SbPO5 (Cc)

This crystal was modelled from AsPO5 (Cc; itself made from P2O5 by substitution) by replacing As by Sb.

How was it computed?
Our DFT code relaxed the cell in PBE, with our DFT code's soft PAW datasets, plane waves to 420 eV, Gaussian smearing of 0.02 eV. That geometry also served for the hybrid HSE06@PBE (GPAW).

Computing times, on virtual CPUs of a shared Intel Xeon (Granite Rapids) server
Method | k-points | One run
PBE (our DFT code) | 6×6×6 | 3.2 min on 1 CPU
HSE06@PBE (GPAW) | 3×3×3 | not given
One run is the wall time to compute the 14-atom cell from scratch, at fixed geometry with those k-points, plus any analysis of its bands, orbitals and charges, which differs between methods.

A machine-learned potential finds that this structure, once disturbed, distorts and gains at least 58 meV per atom. The formation energy's elemental references include orthorhombic P.

Where are the atoms?
The crystal is monoclinic (Cc). Its primitive cell in extended XYZ format, in Å:
14
Lattice="3.5346 0 -4.4242 -2.8116 0 -3.9482 -3.1731 9.2871 0.238" pbc="T T T"
O -2.563 5.984 -2.66
O -2.995 7.993 -5.548
O -1.589 1.295 -3.574
O -1.157 3.303 -0.686
O -1.923 2.668 -6.115
O -0.518 6.619 -4.141
O -1.537 4.339 -4.404
O 1.641 0.402 -3.639
O -3.3 8.885 -1.189
O -0.131 4.948 -2.43
P -1.335 5.53 -3.318
P -2.74 3.757 -5.292
Sb -1.389 8.281 -4.752
Sb 0.016 1.006 -2.778

What does the calculation predict?
Property | Method and value
Band gap (eV) | PBE gives 1.45, HSE06@PBE gives 3.08
Formation energy (eV/atom) | PBE gives −1.370
Volume per atom (Å³) | PBE gives 17.51
Highest TO phonon at Γ (cm⁻¹) | PBE gives 1288

In PBE the gap is indirect; the valence edge is mainly O p; the conduction edge is mainly O p and Sb s. r2SCAN+D3(BJ)-ATM in our DFT code has no result, as its relaxation didn't settle in 14 steps. The machine-learned potential MACE-MPA-0 has no result, as it relaxes the crystal to another structure.

What has been measured?
A sample of this composition has been made, with a cell that fits C2/c (Piffard et al., 1986).

What is known of its stability?
At 0 K, PBE finds no imaginary vibration at the zone centre.